Relaxed structures: KLiTe

In KLiTe, every Te atom was replaced by S or Se. Each began in the structure of KLiTe, and the atoms and the lattice relaxed within its symmetry.

KLiTe (P4/nmm), relaxed in LDA (GPAW):
{"group": "P4/nmm", "origin": 2, "cell": {"a": 4.686, "c": 7.488}, "sites": [["K", "2c", 0.25, 0.25, 0.3356], ["Li", "2a", 0.25, 0.75, 0], ["Te", "2c", 0.25, 0.25, 0.7981]]}

KLiTe (P4/nmm), relaxed in SCAN (VASP):
{"group": "P4/nmm", "origin": 2, "cell": {"a": 4.827, "c": 7.705}, "sites": [["K", "2c", 0.25, 0.25, 0.3358], ["Li", "2a", 0.25, 0.75, 0], ["Te", "2c", 0.25, 0.25, 0.8007]]}

KLiS (P4/nmm), relaxed in LDA (GPAW):
{"group": "P4/nmm", "origin": 2, "cell": {"a": 4.199, "c": 6.773}, "sites": [["K", "2c", 0.25, 0.25, 0.3416], ["Li", "2a", 0.25, 0.75, 0], ["S", "2c", 0.25, 0.25, 0.8089]]}

KLiS (P4/nmm), relaxed in SCAN (VASP):
{"group": "P4/nmm", "origin": 2, "cell": {"a": 4.303, "c": 6.933}, "sites": [["K", "2c", 0.25, 0.25, 0.3409], ["Li", "2a", 0.25, 0.75, 0], ["S", "2c", 0.25, 0.25, 0.8122]]}

KLiSe (P4/nmm), held on the lattice of KLiTe, relaxed in LDA (GPAW):
{"group": "P4/nmm", "origin": 2, "cell": {"a": 4.686, "c": 7.488}, "sites": [["K", "2c", 0.25, 0.25, 0.3225], ["Li", "2a", 0.25, 0.75, 0], ["Se", "2c", 0.25, 0.25, 0.817]]}

KLiSe (P4/nmm), held on the lattice of KLiTe, relaxed in SCAN (VASP):
{"group": "P4/nmm", "origin": 2, "cell": {"a": 4.827, "c": 7.705}, "sites": [["K", "2c", 0.25, 0.25, 0.3177], ["Li", "2a", 0.25, 0.75, 0], ["Se", "2c", 0.25, 0.25, 0.8221]]}
